Relaxed structures: InGa2Al2Sb5

One point defect at a time was put into InGa2Al2Sb5: In-on-Al antisite (site 1 of 2); Sb vacancy (next to 1 Al and 3 In). The perfect cell has 30 atoms. Its lattice was held, and the atoms relaxed.

InGa2Al2Sb5 (Cm), relaxed in PBE:
{"group": "Cm", "cell": {"a": 7.721, "b": 4.458, "c": 18.375, "beta": 98.05}, "sites": [["Al", "2a", 0.0022, 0, 0.0064], ["Al", "2a", 0.1979, 0, 0.5932], ["Ga", "2a", 0.299, 0.5, 0.3972], ["Ga", "2a", 0.4007, 0, 0.202], ["In", "2a", 0.1005, 0.5, 0.8021], ["Sb", "2a", 0.0516, 0, 0.1543], ["Sb", "2a", 0.153, 0.5, 0.9589], ["Sb", "2a", 0.2467, 0, 0.7408], ["Sb", "2a", 0.3488, 0.5, 0.5456], ["Sb", "2a", 0.4497, 0, 0.3496]]}

A neutral In-on-Al antisite (site 1 of 2) in InGa2Al2Sb5 (Cm), 30-atom cell, relaxed in PBE:
30
Lattice="-6.6868 -3.8606 0 -6.6868 3.8606 0 2.2289 -1.2869 -18.1937" pbc="T T T"
Sb -4.358 -2.631 -17.391
Sb 0.001 -2.459 -17.392
Sb -2.328 1.229 -17.392
In -4.439 -2.584 -14.556
In -6.684 1.309 -14.556
In -2.247 1.274 -14.556
Sb -6.686 -3.844 -13.454
Sb -8.899 -0.009 -13.461
Sb -4.472 -0.009 -13.454
Al -6.688 -3.854 -10.777
Al -8.912 -0.002 -10.787
Al -4.464 -0.002 -10.777
Sb -11.143 -1.284 -9.934
Sb -6.691 -1.284 -9.918
Sb -2.23 -1.289 -9.934
Ga -11.139 -1.284 -7.242
Ga -6.692 -1.284 -7.23
Ga -2.228 -1.293 -7.242
Sb -4.464 -2.57 -6.384
Sb -6.678 1.293 -6.384
Sb -2.23 1.276 -6.384
Ga -4.473 -2.565 -3.709
Ga -6.671 1.298 -3.709
Ga -2.231 1.268 -3.709
Sb -8.916 0 -2.94
Sb -6.688 -3.859 -2.814
Sb -4.46 0 -2.814
In -8.916 0 -0.118
Al -4.458 0 -0.121
Al 0 0 -0.121

A neutral Sb vacancy (next to 1 Al and 3 In) in InGa2Al2Sb5 (Cm), 30-atom cell, relaxed in PBE:
29
Lattice="-6.6868 -3.8606 0 -6.6868 3.8606 0 2.2289 -1.2869 -18.1937" pbc="T T T"
Sb -8.913 -2.541 -17.354
Sb -6.714 1.268 -17.354
Sb -4.452 -2.577 -17.342
In -3.992 -2.843 -14.399
In -8.819 -2.001 -14.425
In -7.135 0.917 -14.425
Sb -0.008 -0.073 -13.663
Sb -4.399 0.044 -13.663
Al -4.461 0.015 -10.989
Al -0.015 -0.005 -10.989
Al -8.928 0.007 -10.656
Sb -6.666 -1.299 -10.04
Sb -2.244 -1.25 -10.017
Sb -4.497 2.568 -10.017
Ga -11.135 -1.272 -7.275
Ga -6.698 -1.281 -7.288
Ga -2.237 -1.302 -7.275
Sb -4.466 -2.569 -6.373
Sb -6.684 1.292 -6.398
Sb -2.232 1.282 -6.398
Ga -6.691 1.294 -3.675
Ga -2.237 1.287 -3.675
Ga -4.47 -2.567 -3.642
Sb -8.913 -0.001 -2.79
Sb -4.465 0.018 -2.768
Sb -0.02 -0.003 -2.768
Al -8.92 0.002 -0.062
Al -6.691 -3.851 -0.028
Al -4.468 -0.001 -0.028
